Relaxed structures: InGaS3

Films of InGaS3 with (10-10) faces were cut to different thicknesses. Each has the bulk's composition, and bare surfaces. The in-plane lattice was held at the bulk's, and all atoms relaxed.

The (10-10) surface of InGaS3 (R32), 3.7 Å film, relaxed in PBE (GPAW):
20
Lattice="17.3006 0 0 0 6.4499 0 0 0 15.4195" pbc="T T F"
S 0.006 1.61 6.299
S 5.839 1.2 6.438
S 11.462 2.027 6.426
S 8.64 4.831 6.441
S 3.221 4.671 6.549
S 14.08 5.007 6.538
Ga 4.212 0.002 7.716
In 12.315 0.002 7.705
In 16.07 0 7.707
In 1.231 3.225 7.712
In 4.986 3.227 7.715
Ga 9.721 3.223 7.707
Ga 13.088 3.227 7.704
Ga 7.58 6.448 7.713
S 14.08 1.447 8.871
S 3.22 1.782 8.881
S 8.661 1.606 8.979
S 11.462 4.425 8.981
S 5.838 5.252 8.993
S 17.295 4.835 9.12

The (10-10) surface of InGaS3 (R32), 5.6 Å film, relaxed in PBE (GPAW):
30
Lattice="17.3006 0 0 0 6.4499 0 0 0 17.2817" pbc="T T F"
S 16.551 1.809 5.374
S 3.189 2.576 5.356
S 11.753 3.805 6.029
S 8.267 4.74 6.073
In 1.113 2.763 6.645
In 15.197 1.444 7.255
Ga 9.887 3.743 7.345
In 3.988 1.579 7.389
S 4.507 5.57 7.381
Ga 6.754 4.922 7.627
S 12.855 0.72 7.664
Ga 12.549 4.86 7.828
S 0.809 4.916 7.959
S 9.57 1.66 8.39
S 5.767 2.871 8.641
S 14.417 3.665 8.641
S 1.964 1.66 8.892
S 10.725 4.916 9.323
Ga 16.285 4.86 9.454
S 15.979 0.72 9.617
Ga 4.779 4.922 9.655
In 7.545 1.579 9.893
Ga 1.647 3.743 9.937
S 7.026 5.57 9.9
In 13.637 1.444 10.026
In 10.421 2.763 10.637
S 3.267 4.74 11.209
S 17.081 3.805 11.253
S 12.284 1.809 11.907
S 8.345 2.576 11.926

The (10-10) surface of InGaS3 (R32), 7.4 Å film, relaxed in PBE (GPAW):
40
Lattice="17.3006 0 0 0 6.4499 0 0 0 19.1438" pbc="T T F"
S 17.188 1.738 5.853
S 11.406 2.215 6.16
S 13.847 5.217 6.162
S 5.791 1.075 6.461
S 3.488 4.102 6.596
S 9.388 5.491 6.647
In 15.874 0.148 7.202
Ga 13.188 3.314 7.31
In 1.296 2.973 7.446
Ga 4.24 6.083 7.527
In 11.971 0.102 7.559
Ga 9.924 3.406 7.606
Ga 7.608 0.147 7.696
In 5.018 2.76 8.338
S 14.122 1.537 8.435
S 17.244 4.927 8.518
S 2.889 1.189 8.641
S 8.35 2.152 8.687
S 11.752 4.285 8.929
S 5.96 5.186 8.911
S 11.315 1.06 10.215
S 17.107 1.961 10.233
S 2.878 4.414 10.503
S 14.718 5.377 10.457
S 5.823 1.702 10.626
S 8.945 4.762 10.709
In 0.748 5.985 10.806
Ga 15.459 3.372 11.448
Ga 13.144 0.181 11.538
Ga 1.527 2.858 11.617
In 11.096 3.327 11.584
In 4.471 6.198 11.698
Ga 9.88 0.089 11.833
In 7.193 3.373 11.941
S 2.279 0.877 12.548
S 13.679 2.266 12.496
S 17.277 4.3 12.683
S 9.221 1.992 12.981
S 11.661 5.44 12.984
S 5.879 4.963 13.29
